Relaxed structures: ScInGa2O6

Biaxial strain was applied to ScInGa2O6 in the (001) plane. Positive strain is tensile. Indices refer to the conventional cell of the ordered crystal (Cm). The atoms and the rest of the lattice relaxed, so that the only stress is the imposed one.

ScInGa2O6 (Cm), relaxed in PBE (VASP):
{"group": "Cm", "cell": {"a": 12.902, "b": 3.237, "c": 6.136, "beta": 103.39}, "sites": [["Ga", "2a", 0.0929, 0, 0.7958], ["Ga", "2a", 0.1588, 0.5, 0.309], ["In", "2a", 0.4124, 0.5, 0.203], ["O", "2a", 0.0085, 0.5, 0.2774], ["O", "2a", 0.0106, 0.5, 0.757], ["O", "2a", 0.1601, 0, 0.1085], ["O", "2a", 0.1688, 0, 0.5633], ["O", "2a", 0.3161, 0.5, 0.4301], ["O", "2a", 0.3328, 0.5, 0.8773], ["Sc", "2a", 0.3388, 0, 0.6787]]}

ScInGa2O6 (Cm), -1% biaxial strain in the (001) plane, relaxed in PBE (VASP):
{"group": "Cm", "cell": {"a": 12.773, "b": 3.205, "c": 6.169, "beta": 102.77}, "sites": [["Ga", "2a", 0.0954, 0, 0.8002], ["Ga", "2a", 0.1585, 0.5, 0.3123], ["In", "2a", 0.4101, 0.5, 0.1937], ["O", "2a", 0.007, 0.5, 0.2821], ["O", "2a", 0.0119, 0.5, 0.764], ["O", "2a", 0.1616, 0, 0.1107], ["O", "2a", 0.1685, 0, 0.5622], ["O", "2a", 0.317, 0.5, 0.4288], ["O", "2a", 0.3299, 0.5, 0.8726], ["Sc", "2a", 0.3401, 0, 0.6735]]}

ScInGa2O6 (Cm), +1% biaxial strain in the (001) plane, relaxed in PBE (VASP):
{"group": "Cm", "cell": {"a": 13.031, "b": 3.269, "c": 6.101, "beta": 103.91}, "sites": [["Ga", "2a", 0.341, 0, 0.6935], ["Ga", "2a", 0.4092, 0.5, 0.2078], ["In", "2a", 0.0853, 0, 0.7885], ["O", "2a", 0.1644, 0, 0.1189], ["O", "2a", 0.1847, 0, 0.5694], ["O", "2a", 0.3309, 0.5, 0.4353], ["O", "2a", 0.3414, 0.5, 0.8931], ["O", "2a", 0.4904, 0, 0.727], ["O", "2a", 0.4906, 0, 0.2494], ["Sc", "2a", 0.1621, 0.5, 0.3171]]}

ScInGa2O6 (Cm), +2% biaxial strain in the (001) plane, relaxed in PBE (VASP):
{"group": "Cm", "cell": {"a": 13.16, "b": 3.302, "c": 6.067, "beta": 104.4}, "sites": [["Ga", "2a", 0.3411, 0, 0.6954], ["Ga", "2a", 0.4109, 0.5, 0.2107], ["In", "2a", 0.0831, 0, 0.781], ["O", "2a", 0.162, 0, 0.1159], ["O", "2a", 0.1855, 0, 0.5695], ["O", "2a", 0.3305, 0.5, 0.4337], ["O", "2a", 0.343, 0.5, 0.8941], ["O", "2a", 0.4898, 0, 0.731], ["O", "2a", 0.4915, 0, 0.2548], ["Sc", "2a", 0.1627, 0.5, 0.3139]]}

ScInGa2O6 (Cm), +2% biaxial strain in the (001) plane, other dimensions held, relaxed in PBE (VASP):
{"group": "Cm", "cell": {"a": 13.16, "b": 3.302, "c": 6.143, "beta": 103.64}, "sites": [["Ga", "2a", 0.3416, 0, 0.6941], ["Ga", "2a", 0.4103, 0.5, 0.2077], ["In", "2a", 0.0842, 0, 0.7893], ["O", "2a", 0.1608, 0, 0.1202], ["O", "2a", 0.1856, 0, 0.5729], ["O", "2a", 0.3299, 0.5, 0.4314], ["O", "2a", 0.3443, 0.5, 0.8925], ["O", "2a", 0.4903, 0, 0.249], ["O", "2a", 0.4907, 0, 0.7242], ["Sc", "2a", 0.1623, 0.5, 0.3187]]}
